Crystal record: La2AuSb (P4/mmm)

This crystal was derived from Sr2AuSb (P4/mmm) by replacing Sr by La.

The geometry is from PBEsol (our DFT code, 420 eV cutoff) under symmetry constraints.

Computing times, on virtual CPUs of a shared AMD EPYC server
Method | k-points | One run
PBEsol (our DFT code) | 7×7×10 | 18 s on 1 CPU
r2SCAN (our DFT code) | 7×7×10 | 27 s on 1 CPU
HSE06 (our DFT code) | 6×6×8 | 34 s on 4 CPUs
HISS+SOC (our DFT code) | 6×6×8 | 1.8 min on 12 CPUs
One run is the wall time to compute the 4-atom cell from scratch, at fixed geometry with those k-points, plus any analysis of its bands, orbitals and charges, which differs between methods.

The plasma energy is the unscreened one, from the bands' slopes on the Fermi surface, which was sampled on a fine grid of its own, and not on the k-mesh. It is not the plasmon's energy, which is shifted by transitions between bands. Among metals that have been measured, Drude fits to optical data mostly come within 10% of such values for simple and noble metals. They are up to about 40% lower for transition metals and their compounds, and lower still for strongly correlated ones. The mean over directions is a root mean square. Spin-orbit coupling can matter with Au: in tests on metals with 5d elements, it lowered the plasma energy by 5% typically and 17% at most. The product ρλ of resistivity and mean free path follows from the Fermi surface alone, which was sampled on a fine grid of its own, and not on the k-mesh. It assumes one mean free path λ for all electrons, and gives neither ρ nor λ by itself. The smaller it is, the less resistivity a thin film's or wire's surfaces add. As a guide to real films it is rough: among metals that have been measured, fits to resistivity against thickness match it for some, and are larger for most, at times tenfold. The mean over directions is a harmonic one. Spin-orbit coupling can matter with Au: in tests on W and Pt, it raised ρλ by 10 to 25%.

data_La2AuSb
_symmetry_space_group_name_H-M 'P4/mmm'
_symmetry_Int_Tables_number 123
_cell_length_a 5.254
_cell_length_b 5.254
_cell_length_c 3.991
_cell_angle_alpha 90
_cell_angle_beta 90
_cell_angle_gamma 90
loop_
_atom_site_label
_atom_site_fract_x
_atom_site_fract_y
_atom_site_fract_z
La1 0 0.5 0.5
Sb1 0.5 0.5 0
Au1 0 0 0

At 0 K, PBEsol finds an imaginary vibration in a supercell of 48 atoms, which may only come from too few k-points, though PBEsol in the program VASP finds no imaginary vibration at the zone centre.

Property | PBEsol
Formation energy (eV/atom) | −0.898
Volume per atom (Å³) | 27.54
Drude plasma energy (mean over directions), in eV | 3.50
Resistivity times mean free path, ρλ (mean over directions), in 10⁻¹⁶ Ω m² | 17.3

It has no band gap in PBEsol, and the states at the Fermi level are mainly La d. It has none in HSE06 or HISS+SOC either. LDA in the program GPAW has no result, as it didn't converge within the allowed steps.